Relaxed structures: Rh2As

The amount of Sb in Rh2As was varied, by putting it in place of one As atom in cells of 24 and 12 atoms. In each cell the atoms and the lattice relaxed.

Rh2As (Fm-3m), relaxed in WC (SIESTA):
{"group": "Fm-3m", "cell": {"a": 5.72}, "sites": [["As", "4a", 0, 0, 0], ["Rh", "8c", 0.25, 0.25, 0.25]]}

Sb substituting for As in Rh2As (Fm-3m), 12.5% Sb, relaxed in r2SCAN (VASP):
{"group": "Fm-3m", "cell": {"a": 11.47}, "sites": [["As", "4b", 0, 0, 0.5], ["As", "24d", 0, 0.25, 0.25], ["Rh", "32f", 0.1243, 0.1243, 0.3757], ["Rh", "32f", 0.1291, 0.1291, 0.1291], ["Sb", "4a", 0, 0, 0]]}

Sb substituting for As in Rh2As (Fm-3m), 12.5% Sb, relaxed in PBEsol (Quantum ESPRESSO):
{"group": "Fm-3m", "cell": {"a": 11.431}, "sites": [["As", "4b", 0, 0, 0.5], ["As", "24d", 0, 0.25, 0.25], ["Rh", "32f", 0.1243, 0.1243, 0.3757], ["Rh", "32f", 0.1291, 0.1291, 0.1291], ["Sb", "4a", 0, 0, 0]]}

Sb substituting for As in Rh2As (Fm-3m), 12.5% Sb, relaxed in WC (SIESTA):
{"group": "Fm-3m", "cell": {"a": 11.52}, "sites": [["As", "4b", 0, 0, 0.5], ["As", "24d", 0, 0.25, 0.25], ["Rh", "32f", 0.1242, 0.1242, 0.3758], ["Rh", "32f", 0.1295, 0.1295, 0.1295], ["Sb", "4a", 0, 0, 0]]}

Sb substituting for As in Rh2As (Fm-3m), 25% Sb, relaxed in r2SCAN (VASP):
{"group": "Pm-3m", "cell": {"a": 5.775}, "sites": [["As", "3c", 0, 0.5, 0.5], ["Rh", "8g", 0.2566, 0.2566, 0.2566], ["Sb", "1a", 0, 0, 0]]}

Sb substituting for As in Rh2As (Fm-3m), 25% Sb, relaxed in PBEsol (Quantum ESPRESSO):
{"group": "Pm-3m", "cell": {"a": 5.753}, "sites": [["As", "3c", 0, 0.5, 0.5], ["Rh", "8g", 0.2566, 0.2566, 0.2566], ["Sb", "1a", 0, 0, 0]]}

Sb substituting for As in Rh2As (Fm-3m), 25% Sb, relaxed in LDA (GPAW):
{"group": "Pm-3m", "cell": {"a": 5.718}, "sites": [["As", "3c", 0, 0.5, 0.5], ["Rh", "8g", 0.2565, 0.2565, 0.2565], ["Sb", "1a", 0, 0, 0]]}

Sb substituting for As in Rh2As (Fm-3m), 25% Sb, relaxed in WC (SIESTA):
{"group": "Pm-3m", "cell": {"a": 5.801}, "sites": [["As", "3c", 0, 0.5, 0.5], ["Rh", "8g", 0.2573, 0.2573, 0.2573], ["Sb", "1a", 0, 0, 0]]}
